Relaxed structures: Al

In pure Al, every Al atom was replaced by Sn or Au. Each began in the structure of Al, and the atoms and the lattice relaxed within its symmetry.

Al (Im-3m), unstable to distortion according to a learned potential, relaxed in LDA (ABINIT):
{"group": "Im-3m", "cell": {"a": 3.185}, "sites": [["Al", "2a", 0, 0, 0]]}

Sn (Im-3m), unstable to distortion according to a learned potential, relaxed in PBEsol (VASP):
{"group": "Im-3m", "cell": {"a": 3.745}, "sites": [["Sn", "2a", 0, 0, 0]]}

Sn (Im-3m), unstable to distortion according to a learned potential, relaxed in LDA (ABINIT):
{"group": "Im-3m", "cell": {"a": 3.713}, "sites": [["Sn", "2a", 0, 0, 0]]}

Sn (Im-3m), unstable to distortion according to a learned potential, relaxed in r2SCAN (VASP):
{"group": "Im-3m", "cell": {"a": 3.783}, "sites": [["Sn", "2a", 0, 0, 0]]}
